Relaxed structures: Ce2SnPbO6

In Ce2SnPbO6, every Pb atom was replaced by Cd or Ba. Each began in the structure of Ce2SnPbO6, and the atoms and the lattice relaxed within its symmetry.

Ce2SnPbO6 (R3), relaxed in PBEsol:
{"group": "R3", "cell": {"a": 6.179, "c": 14.813}, "sites": [["Ce", "3a", 0, 0, 0.1394], ["Ce", "3a", 0, 0, 0.6426], ["O", "9b", 0.0325, 0.448, 0.4132], ["O", "9b", 0.0434, 0.598, 0.9187], ["Pb", "3a", 0, 0, 0.8661], ["Sn", "3a", 0, 0, 0.3563]]}

Ce2BaSnO6 (R3), held on the lattice of Ce2SnPbO6, relaxed in PBEsol:
{"group": "R3", "cell": {"a": 6.179, "c": 14.812}, "sites": [["Ba", "3a", 0, 0, 0.8889], ["Ce", "3a", 0, 0, 0.1406], ["Ce", "3a", 0, 0, 0.6466], ["O", "9b", 0.0155, 0.4382, 0.4045], ["O", "9b", 0.0424, 0.5979, 0.9176], ["Sn", "3a", 0, 0, 0.3577]]}
